Relaxed structures: KZnAs

In KZnAs, every Zn atom was replaced by Hg or Pb. Each began in the structure of KZnAs, and the atoms and the lattice relaxed within its symmetry.

KZnAs (P63/mmc), relaxed in LDA (Quantum ESPRESSO):
{"group": "P6_3/mmc", "cell": {"a": 4.14, "c": 9.818}, "sites": [["As", "2c", "1/3", "2/3", 0.25], ["K", "2a", 0, 0, 0], ["Zn", "2d", "1/3", "2/3", 0.75]]}

KHgAs (P63/mmc), relaxed in PBEsol (VASP):
{"group": "P6_3/mmc", "cell": {"a": 4.531, "c": 9.966}, "sites": [["As", "2c", "1/3", "2/3", 0.25], ["Hg", "2d", "1/3", "2/3", 0.75], ["K", "2a", 0, 0, 0]]}

KHgAs (P63/mmc), relaxed in LDA (Quantum ESPRESSO):
{"group": "P6_3/mmc", "cell": {"a": 4.478, "c": 9.546}, "sites": [["As", "2c", "1/3", "2/3", 0.25], ["Hg", "2d", "1/3", "2/3", 0.75], ["K", "2a", 0, 0, 0]]}
